Crystal record: Au3Ag2Cu7 (P-4m2)

The starting structure is that of AuCu3 (Pm-3m), with 2/9 of the Cu replaced by Ag in one ordered arrangement.

Method
VASP relaxed the cell in PBEsol, with PBE PAW potentials (Cu, Ag, Au), a 500 eV cutoff, Gaussian smearing of 0.1 eV. A copy was also relaxed with the machine-learned potential PET-OMat-S.

Computing times, on virtual CPUs of a shared server
Method | k-points | One run
PBEsol (VASP) | 9×9×3 | not given
rSCAN (GPAW) | 9×9×3 | 5 min on 4 CPUs
PET-OMat-S | n/a | under 1 s on 1 CPU
One run is the wall time to compute the 12-atom cell from scratch, at fixed geometry with those k-points, plus any analysis of its bands, orbitals and charges, which differs between methods.

The density of states is a broadened average over interpolated bands, and can be 20% or more from the value at the Fermi level itself.

Structure
The crystal is tetragonal (P-4m2). Its primitive cell in extended XYZ format, in Å:
12
Lattice="3.7745 0 0 0 3.7745 0 0 0 11.549" pbc="T T T"
Cu 0 1.887 9.574
Cu 1.887 1.887 0
Cu 1.887 0 5.777
Cu 0 1.887 5.772
Cu 1.887 1.887 7.576
Cu 1.887 0 1.975
Cu 1.887 1.887 3.973
Ag 1.887 0 9.566
Ag 0 1.887 1.983
Au 0 0 0
Au 0 0 7.585
Au 0 0 3.964

Stability
At 0 K, PET-OMat-S finds no imaginary vibration in a supercell of 48 atoms.

Properties
Property | PBEsol | PET-OMat-S
Formation energy (eV/atom) | −0.015 | −0.009
Bulk modulus (GPa) | n/a | 128
Density of states within 0.4 eV of E_F (states/eV per atom) | 0.25 | n/a

With 11×11×4 k-points in place of 9×9×3, PBEsol gives a density of states within 0.4 eV of E_F of 0.27 states/eV per atom.